Au2In2SnSb (R3m)

The starting structure is that of AuIn2 (Fm-3m), with 1/4 of the In replaced by Sb and 1/4 of the In replaced by Sn in one ordered arrangement.

Method
The geometry is from r2SCAN (our DFT code, 500 eV cutoff) under symmetry constraints. Values from PBEsol (our DFT code) and the machine-learned potential PET-OMat-S follow a separate relaxation.

Computing times, on virtual CPUs of a shared AMD EPYC server
Method | k-points | One run
r2SCAN (our DFT code) | 9×9×9 | 2 min on 1 CPU
r2SCAN (VASP) | 9×9×9 | not given
PBEsol (our DFT code) | 9×9×9 | 78 s on 1 CPU
r2SCAN+SOC (our DFT code) | 9×9×9 | 2.6 min on 2 CPUs
HSE06 (our DFT code) | 7×7×7 | 75 s on 8 CPUs
HSE03 (our DFT code) | 7×7×7 | 67 s on 8 CPUs
PET-OMat-S | n/a | under 1 s on 1 CPU
One run is the wall time to compute the 6-atom cell from scratch, at fixed geometry with those k-points, plus any analysis of its bands, orbitals and charges, which differs between methods.

The density of states is a broadened average over interpolated bands, and can be 20% or more from the value at the Fermi level itself.

Structure
data_Au2In2SnSb
_symmetry_space_group_name_H-M 'R3m'
_symmetry_Int_Tables_number 160
_cell_length_a 4.624
_cell_length_b 4.624
_cell_length_c 24.108
_cell_angle_alpha 90
_cell_angle_beta 90
_cell_angle_gamma 120
loop_
_atom_site_label
_atom_site_fract_x
_atom_site_fract_y
_atom_site_fract_z
In1 0 0 0.1247
In2 0 0 0.8748
Sn1 0 0 0.3803
Sb1 0 0 0.6184
Au1 0 0 0.0035
Au2 0 0 0.4984

Properties
Property | r2SCAN | PBEsol | PET-OMat-S
Formation energy (eV/atom) | −0.137 | −0.152 | −0.160
Volume per atom (Å³) | 24.80 | 24.30 | 25.85
Bulk modulus (GPa) | n/a | n/a | 62
Density of states at E_F (states/eV per atom) | 0.31 | 0.34 | n/a

It has no band gap in r2SCAN. It has none in HSE06 or HSE03 either.

Stability
At 0 K, PET-OMat-S finds no imaginary vibration in a supercell of 48 atoms.